Computed properties of Tl3SbBr6 (Fm-3m)

This crystal was modelled from Cs3BiBr6 (Fm-3m) by replacing Bi by Sb, then replacing Cs by Tl.

Structure relaxed by r2SCAN in the program VASP. Also run on that structure: the hybrid HSE06@PBE (GPAW). Relaxed separately: PBEsol (Quantum ESPRESSO).

Computing times, on virtual CPUs of a shared Intel Xeon server
Method | k-points | One run
r2SCAN (VASP) | 3×3×3 | not given
r2SCAN (GPAW) | 3×3×3 | 3.5 min on 4 CPUs
PBEsol (Quantum ESPRESSO) | 3×3×3 | not given
revTPSS (VASP) | 3×3×3 | not given
HSE06@PBE (GPAW) | 2×2×2 | 68 s on 4 CPUs
One run is the wall time to compute the 10-atom cell from scratch, at fixed geometry with those k-points, plus any analysis of its bands, orbitals and charges, which differs between methods.

A machine-learned potential finds that this structure, once disturbed, distorts and gains at least 84 meV per atom. Spin-orbit coupling is left out of the properties listed below, though the crystal holds Sb and Tl. The formation energy's elemental references include the Br2 molecule.

The crystal is cubic (Fm-3m). Its primitive cell in extended XYZ format, in Å:
10
Lattice="0 5.834 5.834 5.834 0 5.834 5.834 5.834 0" pbc="T T T"
Br 2.777 5.834 5.834
Br 5.834 5.834 2.777
Br 8.891 5.834 5.834
Br 5.834 2.777 5.834
Br 5.834 8.891 5.834
Br 5.834 5.834 8.891
Tl 8.751 8.751 8.751
Tl 2.917 2.917 2.917
Tl 5.834 5.834 5.834
Sb 0 0 0

At 0 K, PBEsol finds it unstable, with imaginary vibration at the zone centre (down to 47i cm⁻¹).

Property | r2SCAN | HSE06@PBE | PBEsol
Band gap (eV) | 1.09 | 1.29 | 0.56
Formation energy (eV/atom) | −0.884 | n/a | −0.752
Volume per atom (Å³) | 39.71 | n/a | 38.12
Harmonic-mean electron mass (m_e) | 0.185 | n/a | n/a
Harmonic-mean hole mass (m_e) | 0.10 | n/a | n/a

In r2SCAN the gap is direct; the valence edge is mainly Br p and Tl s. Local-orbital WC in the program SIESTA disagrees on the harmonic-mean electron mass, giving 0.090 m_e.